Relaxed structures: Ag2CuSb

Films of Ag2CuSb were cut with (010) or (100) faces. Each has the bulk's composition, and bare surfaces. Indices refer to the conventional cell of the ordered crystal (Pmn21). The in-plane lattice was held at the bulk's, and all atoms relaxed.

Ag2CuSb (Pmn21), relaxed in PBEsol (VASP):
{"group": "Pmn2_1", "cell": {"a": 4.579, "b": 5.156, "c": 5.858}, "sites": [["Ag", "2a", 0, 0.1476, 0.7496], ["Ag", "2a", 0, 0.6837, 0.4998], ["Cu", "2a", 0, 0.1578, 0.2527], ["Sb", "2a", 0, 0.6714, 0.998]]}

The (010) surface of Ag2CuSb (Pmn21), 10.3 Å film, relaxed in PBEsol (VASP):
16
Lattice="5.858 0 0 0 4.5796 0 0 0 21.5396" pbc="T T F"
Sb 0.086 0 6.407
Ag 2.937 0 6.762
Ag 4.529 2.29 7.377
Cu 1.4 2.29 7.48
Cu 4.447 0 8.947
Ag 1.292 0 8.998
Sb 2.937 2.29 9.761
Ag 5.806 2.29 9.957
Ag 2.877 0 11.583
Sb 0.008 0 11.779
Ag 4.221 2.29 12.541
Cu 1.518 2.29 12.593
Cu 4.329 0 14.059
Ag 1.6 0 14.163
Ag 0.008 2.29 14.778
Sb 3.015 2.29 15.132

The (100) surface of Ag2CuSb (Pmn21), 9.2 Å film, relaxed in PBEsol (VASP):
16
Lattice="5.1558 0 0 0 5.858 0 0 0 19.8722" pbc="T T F"
Sb 1.621 5.831 6.417
Ag 4.256 1.35 6.463
Ag 1.476 2.923 6.556
Cu 4.391 4.495 6.72
Sb 3.467 2.951 8.637
Cu 0.822 1.381 8.74
Ag 0.755 4.502 8.925
Ag 3.368 5.857 8.868
Ag 4.401 1.573 10.948
Ag 1.787 2.928 11.005
Cu 4.334 4.31 11.132
Sb 1.688 0.022 11.235
Cu 0.765 1.566 13.153
Ag 3.679 5.852 13.316
Ag 0.9 4.279 13.409
Sb 3.535 2.902 13.455
